Relaxed structures from a DFT study of interstitial Co in Ta3N5 (Cmcm)

They can include metastable forms and reference structures, such as a clean host or a free molecule. Learned potentials proposed many of the starting structures, and made any amorphous part.

A periodic cell (CoN100Ta60, charge +2, atomic moments summing to 1 μB), relaxed in r2SCAN:
161
Lattice="5.8084 -5.1308 10.2984 5.8084 -5.1308 -10.2984 13.553 5.1308 0" pbc="T T T"
Ta 15.481 -1.368 -9.689
N 13.539 -1.952 -9.542
N 5.803 -4.649 -9.08
Ta 9.679 -3.127 -7.722
Ta 13.545 -3.108 -7.73
N 11.611 -2.391 -7.736
N 15.474 -2.424 -7.729
N 9.688 -4.665 -6.377
N 5.81 -4.65 -6.379
N 13.548 -4.644 -6.381
N 15.494 0.476 -6.378
N 21.319 -1.956 -5.96
N 9.686 -1.994 -5.904
N 13.546 -1.968 -5.912
N 17.419 -1.974 -5.913
Ta 7.743 -1.376 -5.772
Ta 11.623 -1.366 -5.76
Ta 15.485 -1.378 -5.774
Ta 19.348 -1.372 -5.779
Ta 9.679 -6.479 -5.671
Ta 17.429 -3.766 -4.552
Ta 5.811 -3.766 -4.549
Ta 13.557 -3.765 -4.534
Ta 9.684 -3.727 -4.537
Ta 15.494 1.363 -4.55
N 3.875 -3.165 -4.391
N 7.741 -3.163 -4.378
N 15.491 -3.164 -4.397
N 19.369 -3.153 -4.407
N 11.622 -3.148 -4.392
N 13.561 1.973 -4.389
N 9.678 -5.613 -3.922
N 13.552 -5.617 -3.929
N 7.758 -0.486 -3.93
N 11.629 -0.473 -3.929
N 15.498 -0.485 -3.932
N 19.353 -0.485 -3.935
N 11.621 -7.837 -2.575
Ta 13.556 -7.157 -2.583
N 5.801 -2.699 -2.556
N 9.688 -2.696 -2.587
N 13.564 -2.713 -2.574
N 17.43 -2.689 -2.592
N 21.291 -2.72 -2.571
Ta 3.874 -1.995 -2.603
Ta 7.762 -2.003 -2.578
Ta 11.63 -2.014 -2.572
Ta 15.486 -2.007 -2.593
Ta 19.375 -2.007 -2.593
N 11.609 2.435 -2.589
N 15.497 2.43 -2.556
Ta 13.538 3.121 -2.581
Ta 9.684 -7.173 -2.547
N 17.414 -5.617 -1.262
N 9.693 -5.626 -1.231
N 13.576 -5.623 -1.233
N 21.275 -5.613 -1.238
N 3.887 -0.518 -1.207
N 7.732 -0.47 -1.231
N 11.605 -0.486 -1.23
N 15.396 -0.48 -1.248
N 19.461 -0.48 -1.249
N 9.683 -8.305 -0.767
N 13.564 -8.303 -0.765
N 7.767 -3.15 -0.766
N 11.624 -3.174 -0.776
N 9.666 1.975 -0.772
N 13.527 1.975 -0.767
Ta 5.852 -3.754 -0.69
Ta 17.425 -3.816 -0.727
N 3.873 -3.287 -0.678
N 15.511 -3.135 -0.734
N 19.341 -3.134 -0.731
Ta 15.448 1.377 -0.69
Ta 11.628 -8.898 -0.625
Ta 9.695 -3.77 -0.624
Ta 13.553 -3.774 -0.626
Ta 21.298 -3.771 -0.626
Ta 7.736 1.381 -0.623
Ta 11.597 1.369 -0.62
Ta 9.703 -6.502 0.62
Ta 13.562 -6.506 0.613
Ta 17.422 -6.486 0.642
Ta 3.874 -1.386 0.609
Ta 7.749 -1.356 0.614
Ta 11.599 -1.37 0.612
Ta 15.432 -1.405 0.586
Ta 19.417 -1.404 0.587
Ta 13.54 3.764 0.612
N 9.684 -1.984 0.749
N 11.6 3.154 0.747
N 11.631 -7.109 0.754
N 15.495 -7.124 0.754
N 5.826 -1.968 0.761
N 13.519 -1.992 0.763
N 21.337 -1.984 0.764
N 15.472 3.163 0.759
N 17.426 -1.566 0.869
N 5.852 -4.656 1.225
N 9.692 -4.651 1.219
N 13.56 -4.658 1.216
N 21.302 -4.651 1.216
N 17.421 -4.552 1.154
N 3.88 0.451 1.234
N 7.742 0.496 1.218
N 11.602 0.482 1.217
N 15.444 0.473 1.225
Co 17.425 0.48 1.261
N 3.873 -2.78 2.408
Ta 11.624 -8.251 2.565
N 9.696 -7.56 2.579
N 13.565 -7.569 2.574
Ta 5.864 -3.101 2.587
Ta 9.692 -3.119 2.569
Ta 13.544 -3.13 2.574
Ta 17.424 -3.125 2.615
Ta 21.308 -3.127 2.569
N 15.484 -2.455 2.553
N 19.37 -2.453 2.553
N 7.781 -2.402 2.572
N 11.611 -2.43 2.579
Ta 11.594 2.018 2.56
Ta 15.434 2.03 2.584
N 13.511 2.72 2.568
N 5.851 -4.655 3.92
N 9.676 -4.657 3.924
N 13.548 -4.661 3.916
N 17.421 -4.638 3.911
N 11.613 0.481 3.914
N 15.453 0.476 3.918
N 5.784 -1.958 4.344
N 11.624 -7.107 4.387
N 9.679 -1.978 4.399
N 13.55 -1.984 4.381
N 17.427 -1.957 4.384
N 21.303 -1.983 4.381
Ta 9.685 -6.513 4.509
Ta 7.751 -1.362 4.524
Ta 11.612 -1.371 4.518
Ta 15.475 -1.377 4.519
Ta 19.374 -1.375 4.521
Ta 5.807 -3.774 5.76
Ta 9.671 -3.767 5.757
Ta 13.556 -3.767 5.758
Ta 17.428 -3.752 5.778
Ta 15.489 1.353 5.758
N 3.87 -3.168 5.917
N 7.734 -3.159 5.896
N 11.612 -3.175 5.897
N 15.489 -3.161 5.898
N 9.674 -5.63 6.38
N 11.62 -0.489 6.366
N 15.483 -0.488 6.363
N 19.354 -0.486 6.367
N 9.678 -2.736 7.719
N 13.544 -2.709 7.71
Ta 11.613 -2.04 7.686
Ta 15.478 -2.02 7.713
N 19.36 -0.483 9.064
N 11.611 -3.109 9.55
Ta 9.685 -3.761 9.683

A periodic cell (CoN100Ta60, charge +4, atomic moments summing to 0.8 μB), relaxed in r2SCAN:
161
Lattice="5.8084 -5.1308 10.2984 5.8084 -5.1308 -10.2984 13.553 5.1308 0" pbc="T T T"
Ta 15.475 -1.361 -9.672
N 13.543 -1.968 -9.535
N 5.84 -4.665 -9.066
Ta 9.69 -3.112 -7.715
Ta 13.545 -3.106 -7.717
N 11.619 -2.402 -7.723
N 15.481 -2.406 -7.714
N 5.817 -4.659 -6.364
N 9.692 -4.642 -6.371
N 13.558 -4.643 -6.368
N 15.52 0.474 -6.359
N 9.691 -1.971 -5.902
N 13.555 -1.97 -5.901
N 17.431 -1.966 -5.909
N 21.304 -1.987 -5.926
Ta 9.679 -6.486 -5.76
Ta 7.756 -1.376 -5.767
Ta 11.622 -1.373 -5.754
Ta 15.487 -1.385 -5.759
Ta 19.364 -1.382 -5.764
Ta 5.825 -3.759 -4.553
Ta 9.697 -3.758 -4.526
Ta 13.56 -3.764 -4.528
Ta 17.427 -3.776 -4.538
Ta 15.488 1.373 -4.543
N 3.877 -3.177 -4.375
N 7.756 -3.157 -4.379
N 11.634 -3.149 -4.38
N 15.502 -3.141 -4.369
N 19.356 -3.144 -4.372
N 13.55 1.981 -4.387
N 9.687 -5.614 -3.925
N 13.548 -5.619 -3.93
N 7.775 -0.475 -3.925
N 11.626 -0.466 -3.923
N 15.44 -0.467 -3.892
N 19.418 -0.476 -3.903
N 11.625 -7.855 -2.584
Ta 9.692 -7.153 -2.58
Ta 13.561 -7.156 -2.581
N 5.824 -2.665 -2.56
N 9.707 -2.688 -2.578
N 13.584 -2.657 -2.561
N 17.432 -2.734 -2.563
N 21.284 -2.671 -2.569
Ta 3.874 -1.979 -2.612
Ta 7.811 -1.983 -2.597
Ta 11.641 -1.995 -2.575
Ta 15.518 -1.989 -2.587
Ta 19.348 -1.994 -2.592
N 11.588 2.448 -2.584
N 15.473 2.464 -2.559
Ta 13.493 3.145 -2.595
N 9.743 -5.626 -1.231
N 13.589 -5.61 -1.236
N 17.422 -5.594 -1.237
N 21.267 -5.597 -1.232
N 3.876 -0.531 -1.199
N 7.756 -0.49 -1.207
N 11.564 -0.476 -1.22
N 15.849 -0.453 -1.156
N 19.026 -0.454 -1.162
N 9.692 -8.297 -0.766
N 13.563 -8.294 -0.763
N 7.8 -3.209 -0.78
N 11.639 -3.148 -0.765
N 13.491 1.925 -0.783
N 9.649 2.003 -0.761
Ta 17.43 -3.754 -0.659
Ta 5.894 -3.649 -0.743
N 3.87 -3.267 -0.739
N 15.488 -3.083 -0.699
N 19.375 -3.084 -0.702
Ta 15.402 1.485 -0.726
Ta 11.632 -8.9 -0.626
Ta 9.733 -3.78 -0.623
Ta 13.552 -3.772 -0.635
Ta 21.321 -3.763 -0.635
Ta 7.723 1.372 -0.617
Ta 11.555 1.368 -0.612
Co 17.425 0 0
Ta 9.743 -6.499 0.612
Ta 13.574 -6.503 0.617
Ta 17.425 -6.486 0.625
Ta 7.746 -1.359 0.636
Ta 11.565 -1.351 0.623
Ta 13.53 3.763 0.635
N 5.809 -2.048 0.7
N 17.428 -1.864 0.74
Ta 15.404 -1.482 0.743
Ta 19.449 -1.485 0.726
Ta 3.868 -1.377 0.66
N 15.476 3.084 0.702
N 11.649 -7.133 0.762
N 15.498 -7.123 0.753
N 9.659 -1.983 0.766
N 13.498 -1.921 0.781
N 21.359 -1.925 0.783
N 11.606 3.167 0.766
N 5.448 -4.678 1.156
N 9.734 -4.655 1.22
N 13.542 -4.641 1.208
N 17.422 -4.6 1.2
N 21.315 -4.631 1.215
N 3.876 0.463 1.237
N 7.709 0.48 1.236
N 11.555 0.495 1.231
N 15.826 0.454 1.162
Ta 11.647 -8.258 2.577
N 9.71 -7.578 2.584
N 13.57 -7.555 2.58
Ta 17.424 -3.151 2.612
Ta 5.78 -3.142 2.587
Ta 9.657 -3.135 2.575
Ta 13.487 -3.148 2.597
Ta 21.358 -3.145 2.596
N 7.713 -2.473 2.561
N 15.474 -2.466 2.561
N 19.378 -2.464 2.56
N 3.866 -2.396 2.563
N 11.591 -2.443 2.579
Ta 11.605 2.022 2.58
Ta 15.503 1.994 2.592
N 13.567 2.671 2.569
N 5.858 -4.664 3.893
N 9.672 -4.665 3.924
N 13.523 -4.656 3.925
N 17.424 -4.64 3.925
N 11.611 0.483 3.926
N 15.433 0.475 3.904
N 11.628 -7.116 4.396
N 5.795 -1.99 4.369
N 9.664 -1.981 4.381
N 13.542 -1.974 4.379
N 17.421 -1.954 4.375
N 21.301 -1.981 4.388
Ta 9.691 -6.513 4.52
Ta 7.737 -1.367 4.529
Ta 11.601 -1.373 4.527
Ta 19.363 -1.373 4.543
Ta 15.472 -1.372 4.553
Ta 9.676 -3.758 5.754
Ta 13.542 -3.755 5.767
Ta 5.81 -3.746 5.759
Ta 17.415 -3.749 5.779
Ta 15.487 1.382 5.765
N 3.867 -3.164 5.909
N 7.742 -3.16 5.902
N 11.607 -3.16 5.903
N 15.479 -3.146 5.903
N 9.682 -5.622 6.374
N 11.606 -0.489 6.371
N 15.481 -0.472 6.365
N 19.33 -0.474 6.359
N 9.679 -2.729 7.723
N 13.536 -2.707 7.719
Ta 11.607 -2.019 7.716
Ta 15.46 -2.003 7.722
N 19.344 -0.499 9.084
N 11.608 -3.138 9.546
Ta 9.682 -3.776 9.674

A periodic cell (CoN100Ta60, charge +2, atomic moments summing to 1 μB), relaxed in r2SCAN:
161
Lattice="5.8084 -5.1308 10.2984 5.8084 -5.1308 -10.2984 13.553 5.1308 0" pbc="T T T"
Ta 15.472 -1.359 -9.678
N 13.544 -1.956 -9.526
N 5.708 -4.65 -9.05
Ta 9.683 -3.122 -7.706
Ta 13.539 -3.116 -7.728
N 11.607 -2.419 -7.727
N 15.481 -2.435 -7.716
N 13.544 -4.655 -6.371
N 5.813 -4.646 -6.365
N 9.675 -4.646 -6.368
N 15.49 0.482 -6.385
N 9.678 -1.964 -5.904
N 13.546 -1.98 -5.91
N 17.428 -1.967 -5.921
N 21.295 -1.963 -5.911
Ta 11.612 -1.364 -5.766
Ta 15.485 -1.401 -5.766
Ta 19.36 -1.365 -5.751
Ta 9.676 -6.493 -5.75
Ta 7.741 -1.364 -5.748
Ta 15.49 1.349 -4.632
Ta 5.821 -3.758 -4.522
Ta 9.684 -3.753 -4.527
Ta 13.547 -3.761 -4.541
Ta 17.428 -3.754 -4.528
N 7.75 -3.157 -4.389
N 11.622 -3.161 -4.389
N 19.356 -3.153 -4.389
N 15.485 -3.138 -4.397
N 3.85 -3.174 -4.34
N 13.578 1.958 -4.345
N 9.675 -5.605 -3.921
N 13.557 -5.619 -3.915
N 7.75 -0.478 -3.916
N 11.62 -0.486 -3.921
N 15.482 -0.469 -3.928
N 19.362 -0.479 -3.921
N 11.609 -7.81 -2.555
Ta 9.671 -7.134 -2.572
Ta 13.555 -7.133 -2.619
N 5.85 -2.72 -2.572
N 9.695 -2.706 -2.571
N 13.558 -2.736 -2.566
N 17.414 -2.692 -2.576
N 21.284 -2.698 -2.581
Ta 3.929 -2.03 -2.585
Ta 7.769 -2.017 -2.564
Ta 11.625 -2.022 -2.571
Ta 15.491 -2.003 -2.578
Ta 19.355 -2.01 -2.569
N 11.58 2.404 -2.575
Ta 13.497 3.101 -2.588
N 15.489 2.778 -2.405
Co 1.936 -0.484 -1.262
N 13.556 -5.706 -1.154
N 9.679 -5.61 -1.218
N 17.421 -5.603 -1.218
N 21.285 -5.609 -1.221
N 3.919 -0.474 -1.227
N 7.761 -0.481 -1.22
N 11.621 -0.496 -1.221
N 15.482 -0.458 -1.231
N 19.366 -0.481 -1.222
N 13.552 -8.7 -0.872
N 9.642 -8.276 -0.766
N 3.889 -3.162 -0.76
N 11.631 -3.176 -0.759
N 15.483 -3.14 -0.758
N 19.347 -3.149 -0.757
N 9.678 1.984 -0.752
N 13.536 1.967 -0.764
N 7.76 -3.154 -0.75
Ta 11.561 -8.859 -0.589
Ta 5.821 -3.765 -0.614
Ta 9.688 -3.761 -0.612
Ta 13.557 -3.777 -0.642
Ta 17.416 -3.754 -0.616
Ta 21.274 -3.757 -0.624
Ta 7.762 1.371 -0.615
Ta 11.611 1.356 -0.616
Ta 15.487 1.383 -0.615
Ta 9.679 -6.49 0.624
Ta 17.423 -6.486 0.624
Ta 7.767 -1.366 0.618
Ta 11.626 -1.378 0.621
Ta 15.485 -1.363 0.614
Ta 19.349 -1.362 0.622
N 11.637 -7.129 0.728
N 15.466 -7.128 0.732
Ta 13.553 -6.443 0.727
N 13.56 -2.016 0.749
Ta 3.918 -1.375 0.689
N 15.488 3.273 0.678
Ta 13.505 3.757 0.689
N 5.836 -1.973 0.767
N 9.695 -1.974 0.769
N 17.412 -1.958 0.761
N 21.294 -1.953 0.762
N 11.591 3.152 0.765
N 5.809 -4.645 1.233
N 9.701 -4.647 1.236
N 17.402 -4.638 1.231
N 21.282 -4.635 1.227
N 3.964 0.481 1.247
N 7.758 0.487 1.228
N 11.626 0.473 1.23
N 15.474 0.516 1.211
N 13.562 -4.639 1.26
Ta 21.292 -3.087 2.542
Ta 11.601 -8.252 2.593
N 13.548 -7.569 2.591
N 9.685 -7.543 2.569
Ta 5.824 -3.12 2.581
Ta 9.691 -3.11 2.583
Ta 13.556 -3.088 2.611
Ta 17.421 -3.103 2.579
N 3.866 -2.428 2.558
N 7.753 -2.433 2.586
N 11.625 -2.419 2.586
N 15.492 -2.397 2.58
N 19.356 -2.422 2.572
Ta 11.598 2.005 2.576
Ta 15.486 2.002 2.594
N 13.557 2.7 2.557
N 5.815 -4.644 3.93
N 9.686 -4.642 3.932
N 13.55 -4.64 3.932
N 17.426 -4.643 3.926
N 11.604 0.487 3.928
N 15.495 0.5 3.916
N 11.609 -7.105 4.404
N 5.801 -1.971 4.388
N 9.682 -1.969 4.398
N 13.558 -1.955 4.4
N 17.434 -1.971 4.4
N 21.298 -1.964 4.378
Ta 9.681 -6.483 4.539
Ta 7.743 -1.377 4.518
Ta 11.615 -1.362 4.54
Ta 15.498 -1.36 4.538
Ta 19.36 -1.355 4.537
Ta 5.796 -3.753 5.777
Ta 9.695 -3.753 5.777
Ta 13.558 -3.758 5.778
Ta 17.419 -3.768 5.771
Ta 15.485 1.382 5.78
N 7.743 -3.169 5.911
N 15.492 -3.154 5.899
N 3.867 -3.148 5.915
N 11.621 -3.147 5.916
N 9.718 -5.606 6.378
N 11.621 -0.468 6.38
N 15.492 -0.472 6.372
N 19.318 -0.475 6.376
N 9.686 -2.676 7.744
N 13.558 -2.698 7.719
Ta 11.626 -2 7.723
Ta 15.477 -2.011 7.727
N 19.317 -0.476 9.072
N 11.651 -3.139 9.534
Ta 9.736 -3.728 9.71

A periodic cell (CoN50Ta30, charge +2, atomic moments summing to 1 μB), relaxed in r2SCAN:
81
Lattice="0 -10.2616 0 0 0 10.2984 -9.6807 -5.1308 0" pbc="T T T"
Ta -3.853 -11.673 0.613
Ta -7.73 -11.644 0.633
Ta -9.657 -6.511 0.631
Ta -5.795 -6.497 0.613
Ta -1.912 -6.498 0.61
N -9.675 -12.245 0.783
N -5.793 -12.24 0.764
N -7.72 -7.112 0.786
N -3.856 -7.108 0.754
N -1.918 -1.98 0.766
N -9.656 -14.924 1.242
N -7.738 -9.793 1.24
N -3.863 -9.776 1.227
N -5.77 -4.655 1.22
N -1.946 -4.655 1.221
Ta -3.864 -8.267 2.526
Ta -9.658 -13.397 2.582
N -7.721 -12.71 2.589
Ta -7.751 -8.266 2.582
N -9.677 -7.581 2.592
N -5.776 -7.57 2.61
N -1.942 -7.571 2.613
Ta -5.811 -3.137 2.572
Ta -1.921 -3.14 2.572
N -3.858 -2.423 2.563
N -7.696 -9.797 3.932
N -0.009 -9.798 3.933
N -3.84 -9.724 3.929
N -5.893 -4.666 3.908
N -1.826 -4.668 3.911
N -9.637 -12.256 4.395
N -5.757 -12.273 4.427
Ta -3.851 -11.557 4.42
N -7.755 -7.125 4.4
N -1.959 -2.01 4.432
Ta -7.712 -11.64 4.544
Ta -9.675 -6.512 4.541
Ta -5.843 -6.517 4.47
Ta -1.864 -6.526 4.473
N -3.859 -6.993 4.585
Ta -9.677 -14.045 5.774
Ta -7.717 -8.914 5.777
Ta -3.859 -8.911 5.838
Ta -5.854 -3.74 5.752
Ta -1.859 -3.747 5.751
N -7.756 -13.426 5.934
N -9.635 -8.298 5.931
N -5.789 -8.321 5.938
N -1.916 -8.31 5.937
N -3.856 -3.586 6.048
Co -3.854 -5.616 6.236
N -3.866 -10.847 6.306
N -7.729 -10.763 6.381
N -9.673 -5.632 6.379
N -5.808 -5.63 6.375
N -1.895 -5.631 6.379
N -5.789 -12.956 7.718
Ta -7.715 -12.279 7.74
N -7.743 -7.849 7.742
N -3.852 -7.735 7.684
Ta -9.66 -7.148 7.736
N -1.92 -2.688 7.715
N -9.643 -12.989 7.752
Ta -3.844 -12.274 7.764
Ta -5.84 -7.193 7.767
Ta -1.854 -7.194 7.766
N -7.737 -10.753 9.092
N -3.847 -10.742 9.065
N -9.652 -5.625 9.09
N -5.806 -5.625 9.073
N -1.9 -5.626 9.075
N -5.788 -8.314 9.539
N -1.922 -8.314 9.542
N -7.723 -13.431 9.556
N -9.667 -8.302 9.552
N -3.854 -3.149 9.555
Ta -9.653 -14.044 9.697
Ta -7.744 -8.91 9.699
Ta -3.859 -8.899 9.708
Ta -5.805 -3.764 9.677
Ta -1.911 -3.765 9.681

A periodic cell (CoN50Ta30, charge +4, net moment 1 μB), relaxed in HSE06:
81
Lattice="0 -10.2616 0 0 0 10.2984 -9.6807 -5.1308 0" pbc="T T T"
Co -5.808 -10.26 0.003
Ta -9.649 -6.485 0.634
Ta -1.963 -6.488 0.639
N -5.809 -12.136 0.741
Ta -3.786 -11.757 0.734
N -7.737 -7.189 0.715
N -3.884 -7.189 0.712
Ta -5.802 -6.492 0.662
Ta -7.824 -11.751 0.757
N -0.051 -7.076 0.785
N -1.885 -1.95 0.788
N -7.398 -9.817 1.15
N -4.25 -9.816 1.147
N -9.65 -14.905 1.214
N -5.806 -4.618 1.202
N -1.982 -4.646 1.215
N -7.756 -12.721 2.571
Ta -7.719 -8.284 2.596
Ta -3.92 -8.283 2.59
Ta -0.066 -8.285 2.606
N -9.644 -7.61 2.57
N -1.983 -7.623 2.564
N -5.815 -7.511 2.57
Ta -1.889 -3.151 2.609
Ta -5.813 -3.145 2.622
N -3.866 -2.452 2.569
N -9.679 -14.917 3.944
N -7.77 -9.796 3.924
N -3.844 -9.795 3.917
N -1.923 -4.656 3.942
N -5.799 -4.644 3.933
N -5.813 -12.239 4.386
N -7.738 -7.131 4.374
N -3.884 -7.129 4.373
N -0.01 -7.114 4.375
N -1.933 -1.986 4.376
Ta -9.677 -6.511 4.537
Ta -5.808 -6.507 4.537
Ta -1.943 -6.508 4.54
Ta -7.758 -11.643 4.562
Ta -3.865 -11.643 4.555
Ta -7.75 -8.877 5.749
Ta -3.857 -8.878 5.742
Ta -9.673 -14.012 5.764
Ta -5.807 -3.752 5.767
Ta -1.938 -3.748 5.767
N -7.731 -13.391 5.931
N -5.802 -8.281 5.918
N -1.924 -8.276 5.93
N -3.877 -3.128 5.93
N -0.001 -3.142 5.928
N -7.77 -10.726 6.387
N -3.845 -10.725 6.381
N -5.815 -5.614 6.371
N -1.936 -5.603 6.361
N -0.011 -0.472 6.363
N -5.8 -13.009 7.734
N -9.632 -12.898 7.741
Ta -7.695 -12.237 7.714
Ta -3.896 -12.237 7.708
N -7.748 -7.807 7.736
N -3.859 -7.799 7.733
Ta -5.802 -7.114 7.682
Ta -1.868 -7.105 7.698
N -1.971 -2.648 7.734
Ta -0.045 -1.977 7.695
N -9.634 -5.613 9.089
N -5.809 -5.641 9.102
N -1.965 -5.616 9.09
N -7.367 -10.704 9.157
N -4.216 -10.704 9.155
Ta -3.791 -8.769 9.547
N -1.883 -8.313 9.519
N -0.049 -3.178 9.517
N -7.731 -13.331 9.592
Ta -7.829 -8.764 9.57
N -5.806 -8.384 9.564
Ta -5.813 -3.767 9.642
N -3.878 -3.07 9.59
Ta -9.652 -14.032 9.665
Ta -1.966 -3.775 9.67

A periodic cell (CoN50Ta30, charge +3), relaxed in HSE06:
81
Lattice="0 -10.2616 0 0 0 10.2984 -9.6807 -5.1308 0" pbc="T T T"
Co -5.808 -10.259 0.005
Ta -9.652 -6.488 0.63
Ta -1.958 -6.491 0.635
Ta -7.811 -11.739 0.726
Ta -3.798 -11.737 0.717
N -7.741 -7.162 0.722
N -3.88 -7.158 0.718
Ta -5.804 -6.49 0.661
N -5.809 -12.137 0.75
N -0.043 -7.085 0.784
N -1.893 -1.956 0.789
N -9.661 -14.907 1.216
N -7.43 -9.811 1.16
N -4.19 -9.811 1.161
N -5.808 -4.619 1.204
N -1.968 -4.646 1.217
N -7.758 -12.721 2.571
Ta -7.723 -8.288 2.579
Ta -3.915 -8.291 2.573
Ta -0.058 -8.28 2.6
N -9.647 -7.609 2.573
N -1.98 -7.618 2.565
N -5.813 -7.52 2.567
Ta -5.816 -3.136 2.617
Ta -1.9 -3.147 2.604
N -3.865 -2.454 2.571
N -9.677 -14.917 3.942
N -7.774 -9.794 3.926
N -3.839 -9.793 3.926
N -1.932 -4.656 3.942
N -5.803 -4.644 3.933
N -5.812 -12.236 4.385
N -7.736 -7.129 4.373
N -3.884 -7.128 4.375
N -0.013 -7.113 4.375
N -1.931 -1.984 4.379
Ta -9.672 -6.512 4.535
Ta -5.807 -6.508 4.538
Ta -1.947 -6.509 4.54
Ta -7.759 -11.642 4.556
Ta -3.862 -11.641 4.555
Ta -7.752 -8.881 5.748
Ta -3.856 -8.88 5.746
Ta -9.669 -14.013 5.763
Ta -5.808 -3.751 5.766
Ta -1.942 -3.749 5.768
N -7.732 -13.393 5.928
N -5.803 -8.284 5.92
N -1.922 -8.278 5.93
N -3.878 -3.13 5.931
N -0.002 -3.145 5.926
N -7.772 -10.728 6.378
N -3.845 -10.727 6.379
N -5.812 -5.615 6.371
N -1.938 -5.604 6.362
N -0.002 -0.473 6.362
N -5.802 -12.999 7.737
N -9.635 -12.902 7.74
Ta -7.699 -12.23 7.73
Ta -3.893 -12.233 7.723
N -7.75 -7.805 7.735
N -3.858 -7.8 7.735
Ta -5.799 -7.122 7.686
Ta -1.876 -7.11 7.703
N -1.968 -2.649 7.732
Ta -0.035 -1.981 7.699
N -7.429 -10.709 9.145
N -4.181 -10.709 9.146
N -9.648 -5.612 9.088
N -5.807 -5.639 9.099
N -1.954 -5.613 9.088
N -1.891 -8.303 9.521
N -0.042 -3.17 9.518
N -7.735 -13.361 9.587
Ta -7.817 -8.781 9.585
Ta -3.805 -8.78 9.577
N -5.807 -8.381 9.558
Ta -5.811 -3.771 9.644
N -3.875 -3.096 9.583
Ta -9.657 -14.03 9.67
Ta -1.963 -3.772 9.674

A periodic cell (CoN50Ta30, charge +2, net moment 1 μB), relaxed in HSE06:
81
Lattice="0 -10.2616 0 0 0 10.2984 -9.6807 -5.1308 0" pbc="T T T"
Ta -7.792 -11.657 0.583
Ta -3.821 -11.657 0.58
Ta -9.676 -6.483 0.605
Ta -5.808 -6.496 0.629
Ta -1.94 -6.484 0.607
N -7.755 -7.086 0.767
N -3.872 -7.079 0.766
N -0.022 -7.111 0.753
N -1.919 -1.984 0.756
N -5.808 -11.838 0.875
N -5.808 -4.57 1.138
N -7.782 -9.774 1.21
Co -5.814 -9.766 1.246
N -3.847 -9.773 1.209
N -0.011 -9.766 1.204
N -1.94 -4.636 1.204
N -5.815 -7.842 2.418
N -7.748 -12.712 2.552
Ta -0.011 -8.254 2.565
Ta -7.819 -8.223 2.583
Ta -3.823 -8.225 2.579
N -1.914 -7.538 2.57
Ta -5.823 -3.13 2.605
Ta -1.952 -3.123 2.566
N -3.879 -2.443 2.558
N -0.035 -2.402 2.577
N -7.772 -9.78 3.918
N -3.841 -9.78 3.917
N -0.011 -9.773 3.927
N -5.815 -4.662 3.911
N -1.923 -4.643 3.927
N -7.729 -7.093 4.342
N -3.897 -7.092 4.34
N -5.815 -12.262 4.385
N -0.005 -7.104 4.381
N -1.942 -1.974 4.385
Ta -7.765 -11.638 4.514
Ta -3.858 -11.639 4.512
Ta -1.931 -6.487 4.525
Ta -0.012 -1.358 4.524
Ta -5.81 -6.491 4.606
Ta -7.752 -8.903 5.736
Ta -3.863 -8.904 5.734
Ta -0.006 -8.882 5.756
Ta -5.81 -3.715 5.75
Ta -1.93 -3.75 5.757
N -7.746 -13.407 5.905
N -9.667 -8.272 5.908
N -5.806 -8.283 5.908
N -1.946 -8.274 5.912
N -3.869 -3.145 5.902
N -7.733 -10.74 6.347
N -3.893 -10.739 6.348
N -5.805 -5.62 6.363
N -1.941 -5.603 6.357
N -0.005 -0.471 6.358
N -5.806 -12.968 7.697
N -9.67 -12.942 7.72
Ta -7.742 -12.252 7.703
Ta -3.853 -12.252 7.7
N -7.735 -7.832 7.736
N -3.877 -7.831 7.738
Ta -5.799 -7.165 7.696
Ta -1.911 -7.123 7.709
N -1.94 -2.681 7.716
Ta -0.004 -1.991 7.709
N -7.806 -10.724 9.051
N -3.8 -10.724 9.051
N -5.815 -5.652 9.054
N -9.655 -5.598 9.066
N -1.952 -5.599 9.066
N -1.916 -8.269 9.525
N -0.021 -3.138 9.522
N -7.711 -13.381 9.554
Ta -7.802 -8.87 9.605
Ta -3.823 -8.872 9.603
N -5.807 -8.348 9.633
Ta -5.813 -3.826 9.569
N -3.904 -3.118 9.55
Ta -9.677 -14.012 9.671
Ta -1.949 -3.753 9.672
